Computed properties of Ni2AuBi (Fm-3m)

This crystal was built from Ni2AuSn (Fm-3m; itself made from Ni2CuSn by substitution) by replacing Sn by Bi.

Method
We optimised the atoms and lattice with plane-wave PBEsol in GPAW, keeping the symmetry. We then ran SCAN (VASP) on the result. For comparison we relaxed it with the machine-learned potential MACE-MPA-0 and BLYP (VASP).

Computing times, on virtual CPUs of a shared server
Method | k-points | One run
PBEsol (GPAW) | 10×10×10 | 97 s on 2 CPUs
BLYP (VASP) | 10×10×10 | not given
SCAN (VASP) | 10×10×10 | not given
MACE-MPA-0 | n/a | under 1 s on 1 CPU
One run is the wall time to compute the 4-atom cell from scratch, at fixed geometry with those k-points, plus any analysis of its bands, orbitals and charges, which differs between methods.

The density of states is a broadened average over interpolated bands, and can be 20% or more from the value at the Fermi level itself. The properties listed below are for a state with no moment on Ni. The Fermi velocity is from interpolated bands, which at times puts it 10 to 20% too low.

Structure
Cubic, Fm-3m (No. 225), with a = 6.278 Å
Ni 8c (1/4, 1/4, 1/4)
Bi 4b (0, 0, 1/2)
Au 4a (0, 0, 0)

Properties
Property | Method and value
Formation energy (eV/atom) | PBEsol gives 0.100, MACE-MPA-0 gives 0.132, BLYP gives 0.186
Volume per atom (Å³) | PBEsol gives 15.46, MACE-MPA-0 gives 16.49, BLYP gives 17.55
Bulk modulus (GPa) | MACE-MPA-0 gives 108
Density of states at E_F (states/eV per atom) | PBEsol gives 0.55, SCAN gives 0.50, BLYP gives 0.67
Mean Fermi velocity (10⁵ m/s) | PBEsol gives 5.3, SCAN gives 5.8, BLYP gives 4.3

It has no band gap in PBEsol, and the states at the Fermi level are mainly Ni d.

Stability
At 0 K, MACE-MPA-0 finds it unstable, with imaginary vibration in a supercell of 32 atoms (down to 28i cm⁻¹). In PBEsol it is unstable against its elements.